Relaxed structures: MgTi2O5

In MgTi2O5, every Ti atom was replaced by Nb or Sn. Each began in the structure of MgTi2O5, and the atoms and the lattice relaxed within its symmetry.

MgNb2O5 (Cmcm), held on the lattice of MgTi2O5, relaxed in r2SCAN:
{"group": "Cmcm", "cell": {"a": 3.702, "b": 9.999, "c": 11.327}, "sites": [["Mg", "4c", 0, 0.0836, 0.75], ["Nb", "8f", 0, 0.2267, 0.0922], ["O", "4c", 0, 0.333, 0.25], ["O", "8f", 0, 0.0567, 0.1292], ["O", "8f", 0, 0.2011, 0.5951]]}

MgNb2O5 (Cmcm), held on the lattice of MgTi2O5, relaxed in PBEsol:
{"group": "Cmcm", "cell": {"a": 3.695, "b": 10.019, "c": 11.305}, "sites": [["Mg", "4c", 0, 0.0819, 0.75], ["Nb", "8f", 0, 0.2288, 0.0921], ["O", "4c", 0, 0.3336, 0.25], ["O", "8f", 0, 0.0591, 0.1296], ["O", "8f", 0, 0.199, 0.5943]]}
